Relaxed structures: Ta2NbMo8

Films of Ta2NbMo8 were cut with (001) or (100) faces. Each has the bulk's composition, and bare surfaces. Indices refer to the conventional cell of the ordered crystal (C2/m). The in-plane lattice was held at the bulk's, and all atoms relaxed.

The (100) surface of Ta2NbMo8 (C2/m), 7.8 Å film, relaxed in r2SCAN:
11
Lattice="3.1852 0 0 0 7.1367 0 0 0 20.0539" pbc="T T F"
Ta 0 5.825 6.668
Mo 1.593 0.74 7.26
Mo 0 2.778 7.886
Mo 1.593 5.01 8.604
Mo 0 7.127 9.347
Nb 1.593 2.158 10.027
Mo 0 4.326 10.707
Mo 1.593 6.443 11.45
Mo 0 1.538 12.168
Mo 1.593 3.576 12.794
Ta 0 5.628 13.386

The (100) surface of Ta2NbMo8 (C2/m), 7.8 Å film, relaxed in PBEsol:
11
Lattice="3.1634 0 0 0 7.0871 0 0 0 20.0539" pbc="T T F"
Ta 0 5.776 6.687
Mo 1.582 0.733 7.278
Mo 0 2.762 7.905
Mo 1.582 4.969 8.615
Mo 0 7.077 9.35
Nb 1.582 2.143 10.027
Mo 0 4.296 10.704
Mo 1.582 6.404 11.439
Mo 0 1.524 12.149
Mo 1.582 3.553 12.776
Ta 0 5.598 13.366
